Relaxed structures: TiTa5C3

One point defect at a time was put into TiTa5C3: Ti vacancy; Ta vacancy (site 2 of 3); O interstitial. The perfect cell has 36 atoms. Its lattice was held, and the atoms relaxed.

TiTa5C3 (R3), relaxed in PBEsol:
{"group": "R3", "cell": {"a": 5.335, "c": 14.739}, "sites": [["C", "9b", 0.0004, 0.3342, 0.3327], ["Ta", "3a", 0, 0, 0.2484], ["Ta", "3a", 0, 0, 0.9158], ["Ta", "9b", 0.0018, 0.6669, 0.4178], ["Ti", "3a", 0, 0, 0.5843]]}

TiTa5C3 (R3), relaxed in r2SCAN+D3(BJ):
{"group": "R3", "cell": {"a": 5.346, "c": 14.756}, "sites": [["C", "9b", 0.0002, 0.334, 0.3327], ["Ta", "3a", 0, 0, 0.2482], ["Ta", "3a", 0, 0, 0.9156], ["Ta", "9b", 0.0018, 0.6671, 0.4181], ["Ti", "3a", 0, 0, 0.5838]]}

A neutral Ti vacancy in TiTa5C3 (R3), 36-atom cell, relaxed in r2SCAN:
{"group": "R3", "cell": {"a": 10.732, "c": 14.812}, "sites": [["C", "9b", 0.0006, 0.3352, 0.0008], ["C", "9b", 0.0008, 0.8342, 0.0008], ["C", "9b", 0.1621, 0.6673, 0.9982], ["C", "9b", 0.1658, 0.6669, 0.3349], ["Ta", "3a", 0, 0, 0.0844], ["Ta", "3a", 0, 0, 0.7534], ["Ta", "9b", 0.0001, 0.1686, 0.5837], ["Ta", "9b", 0.0004, 0.1617, 0.2521], ["Ta", "9b", 0.0032, 0.5039, 0.083], ["Ta", "9b", 0.0034, 0.67, 0.5797], ["Ta", "9b", 0.1654, 0.4985, 0.5823], ["Ta", "9b", 0.1664, 0.8303, 0.0838], ["Ti", "9b", 0.0001, 0.4997, 0.4161]]}

A neutral Ti vacancy in TiTa5C3 (R3), 36-atom cell, relaxed in PBEsol:
{"group": "R3", "cell": {"a": 10.67, "c": 14.739}, "sites": [["C", "9b", 0.0005, 0.3351, 0.001], ["C", "9b", 0.0006, 0.8339, 0.0008], ["C", "9b", 0.1631, 0.6673, 0.9989], ["C", "9b", 0.1656, 0.6667, 0.3347], ["Ta", "3a", 0, 0, 0.0843], ["Ta", "3a", 0, 0, 0.7527], ["Ta", "9b", 0.0001, 0.1687, 0.5836], ["Ta", "9b", 0.0006, 0.162, 0.2518], ["Ta", "9b", 0.0032, 0.504, 0.0831], ["Ta", "9b", 0.0033, 0.6697, 0.5801], ["Ta", "9b", 0.1654, 0.4984, 0.5824], ["Ta", "9b", 0.1666, 0.8307, 0.0838], ["Ti", "9b", 0.1663, 0.3334, 0.749]]}

A neutral Ti vacancy in TiTa5C3 (R3), 36-atom cell, relaxed in r2SCAN+D3(BJ):
{"group": "R3", "cell": {"a": 10.692, "c": 14.756}, "sites": [["C", "9b", 0.0004, 0.3351, 0.0008], ["C", "9b", 0.0008, 0.8341, 0.0009], ["C", "9b", 0.1625, 0.6673, 0.9985], ["C", "9b", 0.1657, 0.6668, 0.3349], ["Ta", "3a", 0, 0, 0.0847], ["Ta", "3a", 0, 0, 0.7535], ["Ta", "9b", 0, 0.1681, 0.5832], ["Ta", "9b", 0.0004, 0.1619, 0.2518], ["Ta", "9b", 0.0032, 0.6697, 0.5796], ["Ta", "9b", 0.0033, 0.5039, 0.0833], ["Ta", "9b", 0.1653, 0.4985, 0.5821], ["Ta", "9b", 0.1666, 0.8304, 0.0841], ["Ti", "9b", 0.0001, 0.4997, 0.4162]]}

A neutral Ta vacancy (site 2 of 3) in TiTa5C3 (R3), 36-atom cell, relaxed in r2SCAN:
{"group": "R3", "cell": {"a": 10.732, "c": 14.812}, "sites": [["C", "9b", 0.0002, 0.8325, 0.0016], ["C", "9b", 0.0007, 0.8339, 0.334], ["C", "9b", 0.0017, 0.337, 0.3344], ["C", "9b", 0.1615, 0.6681, 0.3315], ["Ta", "3a", 0, 0, 0.0864], ["Ta", "9b", 0.0003, 0.499, 0.7512], ["Ta", "9b", 0.0007, 0.1671, 0.2488], ["Ta", "9b", 0.0012, 0.6645, 0.5793], ["Ta", "9b", 0.0016, 0.1625, 0.5863], ["Ta", "9b", 0.1651, 0.8297, 0.4161], ["Ta", "9b", 0.1669, 0.498, 0.5841], ["Ti", "3a", 0, 0, 0.4163], ["Ti", "9b", 0.0029, 0.505, 0.4147]]}

A neutral Ta vacancy (site 2 of 3) in TiTa5C3 (R3), 36-atom cell, relaxed in PBEsol:
{"group": "R3", "cell": {"a": 10.67, "c": 14.739}, "sites": [["C", "9b", 0.0008, 0.834, 0.334], ["C", "9b", 0.0016, 0.337, 0.3345], ["C", "9b", 0.1624, 0.6678, 0.3322], ["C", "9b", 0.1657, 0.6667, 0.6679], ["Ta", "3a", 0, 0, 0.0857], ["Ta", "9b", 0.0002, 0.499, 0.7512], ["Ta", "9b", 0.0006, 0.1671, 0.249], ["Ta", "9b", 0.0008, 0.6646, 0.5798], ["Ta", "9b", 0.0017, 0.1628, 0.5858], ["Ta", "9b", 0.1657, 0.8299, 0.4162], ["Ta", "9b", 0.1664, 0.4975, 0.5839], ["Ti", "3a", 0, 0, 0.4157], ["Ti", "9b", 0.0031, 0.505, 0.4145]]}

A neutral Ta vacancy (site 2 of 3) in TiTa5C3 (R3), 36-atom cell, relaxed in r2SCAN+D3(BJ):
{"group": "R3", "cell": {"a": 10.692, "c": 14.756}, "sites": [["C", "9b", 0, 0.8324, 0.0015], ["C", "9b", 0.0008, 0.834, 0.3341], ["C", "9b", 0.0015, 0.337, 0.3343], ["C", "9b", 0.1619, 0.668, 0.3318], ["Ta", "3a", 0, 0, 0.0865], ["Ta", "9b", 0.0003, 0.499, 0.7514], ["Ta", "9b", 0.0006, 0.1671, 0.2486], ["Ta", "9b", 0.001, 0.6646, 0.5792], ["Ta", "9b", 0.0016, 0.1626, 0.586], ["Ta", "9b", 0.1655, 0.8297, 0.4165], ["Ta", "9b", 0.1672, 0.4983, 0.5835], ["Ti", "3a", 0, 0, 0.4164], ["Ti", "9b", 0.003, 0.5049, 0.4149]]}

A neutral O interstitial in TiTa5C3 (R3), 36-atom cell, relaxed in r2SCAN:
37
Lattice="0 6.1958 4.9374 -5.3658 -3.0979 4.9374 5.3658 -3.0979 4.9374" pbc="T T T"
Ti -2.692 -1.555 3.69
Ti 2.693 -1.536 3.692
Ta 0 0.011 3.66
Ti -0.006 3.094 3.722
C -0.902 -1.552 4.826
C 1.797 -3.085 4.919
C 1.791 -0.002 4.927
C -0.909 1.556 4.922
C 1.774 3.084 4.934
Ta -1.789 -3.079 6.156
Ta 3.58 -3.085 6.176
Ta -4.441 -1.547 6.214
Ta 0.889 -1.547 6.154
Ta -1.791 -0.016 6.157
Ta 3.573 -0.019 6.212
Ta 0.882 1.545 6.206
Ta -1.788 3.102 6.177
Ta 0.891 4.632 6.177
O -0.879 -1.525 7.411
Ta 2.671 -1.548 8.61
Ta -2.677 1.537 8.598
Ta 2.683 1.555 8.628
Ta 0.008 3.089 8.606
Ta 0 -3.092 8.657
Ta -2.671 -1.548 8.665
Ti -0.016 -0.026 8.681
C -0.879 -4.651 9.872
C 1.792 -3.1 9.866
C 1.779 0.008 9.867
C -0.894 1.545 9.864
C 4.474 1.546 9.864
C -3.57 3.088 9.862
C -0.896 -1.549 9.978
Ta 0.901 -1.532 11.146
Ta -1.791 0.008 11.149
Ta 0.879 1.556 11.142
Ta 0.009 -0.003 13.577

A neutral O interstitial in TiTa5C3 (R3), 36-atom cell, relaxed in PBEsol:
37
Lattice="0 6.1603 4.9131 -5.3349 -3.0801 4.9131 5.3349 -3.0801 4.9131" pbc="T T T"
Ta 0.004 0.014 3.639
Ti -2.68 -1.545 3.672
Ti 2.678 -1.53 3.683
Ti -0.004 3.079 3.707
C -0.898 -1.543 4.797
C 1.786 -3.067 4.891
C -3.552 -0.004 4.903
C 1.782 -0.005 4.902
C -0.901 1.548 4.893
C 1.763 3.068 4.912
Ta -1.775 -3.057 6.12
Ta 3.556 -3.071 6.146
Ta 0.881 -1.541 6.116
Ta -1.778 -0.017 6.119
Ta -1.775 3.083 6.147
Ta 0.885 4.609 6.147
Ta -4.419 -1.54 6.176
Ta 3.548 -0.022 6.183
Ta 0.878 1.54 6.168
O -0.871 -1.512 7.381
Ta -0.003 -3.073 8.621
Ta -2.652 -1.538 8.628
Ta 2.658 -1.538 8.573
Ti -0.018 -0.03 8.649
Ta -2.664 1.529 8.564
Ta 2.669 1.543 8.586
Ta 0.01 3.067 8.559
C -0.878 -4.624 9.825
C 1.766 0.007 9.821
C -0.887 1.535 9.814
C 4.449 1.536 9.815
C -3.548 3.074 9.809
C -0.89 -1.538 9.929
Ta 0.899 -1.526 11.094
Ta -1.782 0.012 11.097
Ta 0.876 1.546 11.082
Ta 0.006 -0.003 13.509

A neutral O interstitial in TiTa5C3 (R3), 36-atom cell, relaxed in r2SCAN+D3(BJ):
37
Lattice="0 6.1728 4.9186 -5.3458 -3.0864 4.9186 5.3458 -3.0864 4.9186" pbc="T T T"
Ta 0 0.011 3.642
Ti -2.682 -1.55 3.673
Ti 2.683 -1.53 3.676
Ti -0.006 3.083 3.705
C -0.899 -1.546 4.808
C 1.791 -3.072 4.9
C 1.785 -0.003 4.908
C -0.905 1.551 4.902
C 1.766 3.073 4.915
Ta -1.782 -3.069 6.136
Ta 0.887 -1.541 6.133
Ta -1.784 -0.014 6.136
Ta 3.567 -3.075 6.156
Ta -4.425 -1.541 6.194
Ta 3.561 -0.019 6.192
Ta 0.879 1.538 6.186
Ta -1.782 3.092 6.157
Ta 0.888 4.615 6.158
O -0.875 -1.518 7.384
Ta 0 -3.082 8.621
Ta -2.662 -1.543 8.63
Ta 2.661 -1.542 8.574
Ti -0.016 -0.024 8.646
Ta -2.667 1.531 8.563
Ta 2.674 1.549 8.592
Ta 0.009 3.078 8.569
C -0.877 -4.634 9.834
C 1.786 -3.089 9.828
C 1.771 0.008 9.83
C -0.89 1.539 9.826
C 4.458 1.539 9.826
C -3.556 3.077 9.824
C -0.893 -1.542 9.939
Ta 0.897 -1.527 11.107
Ta -1.785 0.009 11.111
Ta 0.877 1.551 11.104
Ta 0.009 -0.004 13.522
